Tetragonal Y4IrAg3 from first principles

The starting structure is a calculated one from the Alexandria database (agm005924732).

How was it computed?
We optimised the atoms and lattice with plane-wave r2SCAN in our DFT code, keeping the symmetry. We then ran the hybrid HSE06 (our DFT code) on the result. For comparison we relaxed it with PBEsol (our DFT code) and the machine-learned potential PET-OMat-S.

Computing times, on virtual CPUs of a shared AMD EPYC server
Method | k-points | One run
r2SCAN (our DFT code) | 10×10×3 | 43 s on 1 CPU
r2SCAN (VASP) | 10×10×3 | not given
PBEsol (our DFT code) | 10×10×3 | 35 s on 1 CPU
r2SCAN+rVV10 (our DFT code) | 10×10×3 | 32 s on 1 CPU
r2SCAN-L (VASP) | 10×10×3 | not given
MVS (VASP) | 10×10×3 | not given
HSE06 (our DFT code) | 10×10×3 | 42 s on 8 CPUs
PET-OMat-S | n/a | under 1 s on 1 CPU
One run is the wall time to compute the 8-atom cell from scratch, at fixed geometry with those k-points, plus any analysis of its bands, orbitals and charges, which differs between methods.

HSE06 tends to make a metal's bands too wide and its moments too large, so a GGA is often nearer to measurement. The density of states is a broadened average over interpolated bands, and can be 20% or more from the value at the Fermi level itself.

What does the calculation predict?
Method | Formation energy (eV/atom) | Volume per atom (Å³) | Bulk modulus (GPa) | Density of states at E_F (states/eV per atom)
r2SCAN | −0.485 | 22.79 | n/a | 0.71
HSE06 | n/a | n/a | n/a | 0.63
PBEsol | −0.456 | 22.04 | 87 | 0.76
PET-OMat-S | −0.477 | 23.08 | 73 | n/a

It has no band gap in r2SCAN. It has none in HSE06 either.

What is known of its stability?
At 0 K, PBEsol finds no imaginary vibration at the zone centre.

Where are the atoms?
The crystal is tetragonal (P4/mmm). Its primitive cell in POSCAR format:
Y4IrAg3
1.0
3.5357 0 0
0 3.5357 0
0 0 14.587
Y Ag Ir
4 3 1
Direct
0 0 0.1112
0 0 0.8888
0 0 0.3712
0 0 0.6288
0.5 0.5 0.5
0.5 0.5 0.2445
0.5 0.5 0.7555
0.5 0.5 0